Relaxed structures: ZrN

One point defect at a time was put into strained ZrN: N vacancy; Zr vacancy; H interstitial. The perfect cell has 32 atoms. Its lattice was held, and the atoms relaxed.

ZrN (I4/mmm), under -3% of biaxial strain in the (001) plane, relaxed in PBE (VASP):
{"group": "I4/mmm", "cell": {"a": 3.153, "c": 4.656}, "sites": [["N", "2a", 0, 0, 0], ["Zr", "2b", 0, 0, 0.5]]}

A neutral N vacancy in ZrN (I4/mmm), under -3% of biaxial strain in the (001) plane, 32-atom cell, relaxed in PBE (VASP):
{"group": "I4/mmm", "cell": {"a": 8.917, "c": 9.312}, "sites": [["N", "2b", 0, 0, 0.5], ["N", "4c", 0, 0.5, 0], ["N", "8h", 0.2498, 0.2498, 0.5], ["N", "16n", 0, 0.2508, 0.2514], ["Zr", "4d", 0, 0.5, 0.25], ["Zr", "4e", 0, 0, 0.257], ["Zr", "8f", 0.25, 0.25, 0.25], ["Zr", "8i", 0, 0.2507, 0], ["Zr", "8j", 0, 0.2505, 0.5]]}

A neutral Zr vacancy in ZrN (I4/mmm), under -3% of biaxial strain in the (001) plane, 32-atom cell, relaxed in PBE (VASP):
{"group": "I4/mmm", "cell": {"a": 8.917, "c": 9.312}, "sites": [["N", "4d", 0, 0.5, 0.25], ["N", "4e", 0, 0, 0.2599], ["N", "8f", 0.25, 0.25, 0.25], ["N", "8i", 0, 0.2518, 0], ["N", "8j", 0, 0.2502, 0.5], ["Zr", "2b", 0, 0, 0.5], ["Zr", "4c", 0, 0.5, 0], ["Zr", "8h", 0.2458, 0.2458, 0], ["Zr", "16n", 0, 0.247, 0.245]]}

A neutral H interstitial in ZrN (I4/mmm), under -3% of biaxial strain in the (001) plane, 32-atom cell, relaxed in PBE (VASP):
{"group": "I-42m", "cell": {"a": 8.917, "c": 9.312}, "sites": [["H", "2a", 0, 0, 0], ["N", "8i", 0.1242, 0.1242, 0.6283], ["N", "8i", 0.1315, 0.1315, 0.1364], ["N", "16j", 0.1244, 0.3735, 0.8755], ["Zr", "8i", 0.1232, 0.1232, 0.8762], ["Zr", "8i", 0.1262, 0.1262, 0.3781], ["Zr", "16j", 0.1243, 0.3747, 0.6254]]}
